Relaxed structures: Ca2MnGaO5

In Ca2MnGaO5, one O atom in 20 (next to 1 Ga) was replaced by N or P. All runs used one cell of 36 atoms, in which the atoms and the lattice relaxed.

Ca2MnGaO5 (Cm), spin-polarized, relaxed in r2SCAN:
{"group": "Cm", "cell": {"a": 7.685, "b": 14.882, "c": 5.314, "beta": 133.72}, "sites": [["Ca", "4b", 0.2224, 0.1415, 0.9676], ["Ca", "4b", 0.2776, 0.3585, 0.0227], ["Ga", "2a", 0.1815, 0.5, 0.4594], ["Ga", "2a", 0.3184, 0, 0.5963], ["Mn", "4b", 0.25, 0.25, 0.4838], ["O", "2a", 0.1277, 0.5, 0.7586], ["O", "2a", 0.3723, 0, 0.0031], ["O", "4b", 0.0041, 0.263, 0.4893], ["O", "4b", 0.1796, 0.1069, 0.3788], ["O", "4b", 0.3204, 0.3931, 0.5196], ["O", "4b", 0.4959, 0.2371, 0.9811]]}

Ca2MnGaO5 (Cm), spin-polarized, relaxed in PBEsol:
{"group": "Cm", "cell": {"a": 7.669, "b": 14.756, "c": 5.296, "beta": 133.68}, "sites": [["Ca", "4b", 0.2218, 0.3578, 0.9762], ["Ca", "4b", 0.2782, 0.1422, 0.0326], ["Ga", "2a", 0.1815, 0, 0.404], ["Ga", "2a", 0.3185, 0.5, 0.541], ["Mn", "4b", 0.25, 0.25, 0.5163], ["O", "2a", 0.1304, 0, 0.9973], ["O", "2a", 0.3696, 0.5, 0.2365], ["O", "4b", 0.0047, 0.2368, 0.0191], ["O", "4b", 0.1787, 0.3918, 0.4814], ["O", "4b", 0.3213, 0.1082, 0.6238], ["O", "4b", 0.4953, 0.2633, 0.5096]]}

N substituting for O (next to 1 Ga) in Ca2MnGaO5 (Cm), 1 in 20, spin-polarized, relaxed in r2SCAN:
36
Lattice="-0.0019 5.563 5.3118 0.0188 -5.5623 5.311 7.3778 -2.7949 2.6673" pbc="T T T"
O 3.69 -2.108 2.037
O 2.069 0.367 2.416
Ga 3.684 -0.397 2.811
O 0.191 -1.365 3.899
O 7.186 -1.377 3.902
O 3.704 -0.691 4.683
O 5.319 -3.171 5.04
O 2.133 2.381 5.014
O 2.111 -3.15 5.081
Ca 1.63 -5.402 5.238
Mn 7.371 -2.792 5.22
Mn 0.003 2.775 5.22
Ca 5.79 -5.43 5.277
Ca 1.613 0.158 5.263
Ca 5.779 0.171 5.309
Ga 3.723 -2.398 5.479
O 0.197 4.152 6.546
O 0.179 -1.408 6.561
O 7.184 -1.427 6.56
O 3.735 -2.143 7.349
O 5.287 -5.174 7.706
O 5.232 0.371 7.71
N 1.968 0.343 7.764
Mn 7.383 -5.574 7.884
Ca 1.623 -2.927 7.924
Mn 0.148 0.013 7.874
Ca 5.779 2.597 7.901
Ca 1.604 2.651 7.949
Ca 5.799 -2.937 7.992
Ga 3.625 -0.404 8.126
O 0.193 -1.361 9.204
O 7.175 -1.384 9.226
O 3.725 -0.697 10.022
O 5.349 -3.159 10.415
Ga 3.731 -2.408 10.783
O 7.182 -1.427 11.872

N substituting for O (next to 1 Ga) in Ca2MnGaO5 (Cm), 1 in 20, spin-polarized, relaxed in PBEsol:
36
Lattice="-0.0044 5.5556 5.2935 0.0207 -5.5555 5.2934 7.3154 -2.7946 2.6581" pbc="T T T"
O 3.658 -2.123 2.045
O 2.037 0.378 2.397
Ga 3.651 -0.398 2.799
O 0.195 -1.359 3.884
O 7.121 -1.375 3.891
O 3.671 -0.675 4.679
O 5.289 -3.174 5.011
O 2.073 2.382 5.004
O 2.072 -3.15 5.052
Ca 1.608 -5.392 5.213
Mn 7.313 -2.791 5.199
Ca 5.753 -5.419 5.262
Ca 1.587 0.159 5.253
Ca 5.742 0.169 5.286
Ga 3.69 -2.395 5.457
O 0.182 -1.415 6.535
O 7.12 -1.431 6.54
O 0.199 4.145 6.522
O 3.705 -2.155 7.334
O 5.264 -5.168 7.672
N 1.952 0.343 7.735
O 5.234 0.36 7.691
Mn 0.142 0.013 7.846
Mn 7.322 -5.571 7.854
Ca 1.598 -2.922 7.898
Mn 7.312 -0.023 7.858
Ca 1.576 2.637 7.919
Ca 5.74 2.59 7.879
Ca 5.759 -2.943 7.967
Ga 3.608 -0.404 8.097
O 0.191 -1.365 9.177
O 7.11 -1.377 9.194
O 3.693 -0.685 10.002
O 5.303 -3.172 10.365
Ga 3.691 -2.406 10.749
O 7.11 -1.428 11.836

P substituting for O (next to 1 Ga) in Ca2MnGaO5 (Cm), 1 in 20, spin-polarized, relaxed in r2SCAN:
36
Lattice="-0.0343 5.6079 5.3655 0.1363 -5.5912 5.3482 7.5843 -2.9103 2.7458" pbc="T T T"
O 3.775 -2.153 2.107
O 2.175 0.341 2.533
Ca 1.637 -2.613 2.815
Ga 3.816 -0.43 2.845
O 7.339 -1.543 3.946
O 0.151 -1.289 3.983
O 3.83 -0.778 4.712
Ca 1.671 0.222 5.017
O 2.02 2.532 4.996
O 5.404 -3.306 5.056
Ca 1.79 -5.43 5.306
O 2.163 -3.11 5.304
Mn 7.485 -2.876 5.303
Mn 0.024 2.814 5.27
Ca 6.031 -5.543 5.38
Ca 5.901 0.076 5.451
Ga 3.861 -2.463 5.566
O 7.399 -1.444 6.62
O 0.209 4.158 6.642
O 0.1 -1.464 6.691
O 4.022 -2.328 7.469
P 2.352 0.503 7.651
O 5.545 -5.306 7.771
Ca 1.731 -2.906 7.892
Mn 0.085 0.044 7.94
Mn 7.593 -5.705 8.032
O 5.651 0.186 7.973
Ca 5.861 2.529 8.027
Ca 6.049 -3.11 8.138
Ga 4.052 -0.668 8.368
O 7.378 -1.529 9.313
O 0.234 -1.273 9.327
O 3.948 -0.81 10.242
O 5.413 -3.331 10.61
Ga 3.816 -2.527 10.979
O 7.426 -1.45 11.988

P substituting for O (next to 1 Ga) in Ca2MnGaO5 (Cm), 1 in 20, spin-polarized, relaxed in PBEsol:
36
Lattice="-0.0304 5.5965 5.3505 0.1343 -5.5692 5.3223 7.5193 -2.8959 2.7344" pbc="T T T"
O 3.749 -2.163 2.12
O 2.141 0.353 2.513
Ca 1.61 -2.613 2.791
Ga 3.787 -0.424 2.831
O 7.272 -1.52 3.934
O 0.154 -1.287 3.964
O 3.797 -0.748 4.708
O 5.378 -3.287 5.038
Ca 1.65 0.224 4.993
O 1.999 2.517 4.971
Ca 1.759 -5.404 5.269
O 2.111 -3.089 5.261
Mn 7.422 -2.86 5.279
Mn 0.03 2.81 5.252
Ca 5.989 -5.52 5.354
Ca 5.861 0.089 5.437
Ga 3.822 -2.443 5.545
Ga 3.654 3.053 5.62
O 7.33 -1.45 6.595
O 0.21 4.17 6.62
O 0.107 -1.457 6.654
O 3.979 -2.334 7.452
P 2.315 0.506 7.61
O 5.534 -5.286 7.74
Ca 1.703 -2.883 7.867
Mn 0.092 0.052 7.909
O 5.609 0.204 7.935
Mn 7.532 -5.675 7.995
Ca 5.83 2.526 8.003
Ca 6.01 -3.087 8.11
Ga 4.013 -0.657 8.342
O 7.318 -1.497 9.286
O 0.238 -1.267 9.285
O 3.907 -0.779 10.226
O 5.393 -3.305 10.552
O 7.365 -1.435 11.954
